Rb2MgGeO4 (I-4)

This crystal was derived from K2CdGeO4 (I-4) by replacing Cd by Mg, then replacing K by Rb.

Method
Structure relaxed by r2SCAN in our DFT code. Also run on that structure: the hybrid HSE06 (our DFT code). Relaxed separately: PBEsol (our DFT code).

Computing times, on virtual CPUs of a shared AMD EPYC server
Method | k-points | One run
r2SCAN (our DFT code) | 6×6×6 | 49 s on 1 CPU
PBEsol (our DFT code) | 6×6×6 | 23 s on 1 CPU
r2SCAN+D3(BJ)-ATM (our DFT code) | 6×6×6 | 25 s on 1 CPU
HSE06 (our DFT code) | 3×3×3 | 28 s on 1 CPU
DSH (VASP) | 3×3×3 | not given
HSE06+BSE (VASP) | 6×6×6 | not given
One run is the wall time to compute the 8-atom cell from scratch, at fixed geometry with those k-points, plus any analysis of its bands, orbitals and charges, which differs between methods. One run of DSH (VASP) leaves out the run for its permittivity. The time of a method with +BSE in its name includes its semilocal bands and screening, but not the run whose gap it borrows.

Structure
The crystal is tetragonal (I-4). Its primitive cell in extended XYZ format, in Å:
8
Lattice="-2.9014 2.9014 3.9568 2.9014 -2.9014 3.9568 2.9014 2.9014 -3.9568" pbc="T T T"
O -0.587 1.557 2.95
O 1.344 2.315 1.006
O 3.488 1.344 -1.006
O 1.557 0.587 4.963
Rb 0 0 0
Rb 2.901 0 1.978
Ge 0 2.901 1.978
Mg 0 0 3.957

Rb has 4 O at 2.86 to 2.95 Å; Mg has 4 O at 1.94 Å; Ge has 4 O at 1.76 Å.

Stability
At 0 K, r2SCAN finds no imaginary vibration at the zone centre, though the machine-learned potential SevenNet-l3i5 finds it unstable, with imaginary vibration in a supercell of 64 atoms (down to 30i cm⁻¹).

Properties
Property | r2SCAN | HSE06 | PBEsol
Band gap (eV) | 4.25 | 5.24 | 3.47
Formation energy (eV/atom) | −2.179 | n/a | −2.029
Volume per atom (Å³) | 16.65 | n/a | 16.53
Mean static permittivity | 8.7 | n/a | 9.5
Bulk modulus (GPa) | n/a | n/a | 58
Harmonic-mean electron mass (m_e) | 0.391 | n/a | 0.376

In r2SCAN the gap is direct; the valence edge is mainly O p; the conduction edge is mainly Rb s and O s. The hybrid DSH in the program VASP disagrees on the band gap, giving 7.56 eV. Excitons were added by the Bethe-Salpeter equation (HSE06+BSE, in VASP), on PBEsol bands moved rigidly to the gap of HSE06. In tests, such excitons' binding energies lay up to 35% above those of published calculations. The ions are held still. In a polar crystal their screening weakens the real binding, at times severalfold if it is well under 1 eV. The equation's k-mesh and limited bands can put its refractive index 5% off, or 10% near the absorption edge. HSE06's gap is often 1 to 3 eV too narrow in a wide-gap crystal, and about 1 eV in a thin film, which puts the excitons too low by as much, and an index up to 15% too high. In HSE06+BSE, the lowest direct exciton's binding energy is 0.72 eV and the mean refractive index at 589 nm is 1.77. The binding energy counts from the smallest direct gap, and that exciton is dark or weak.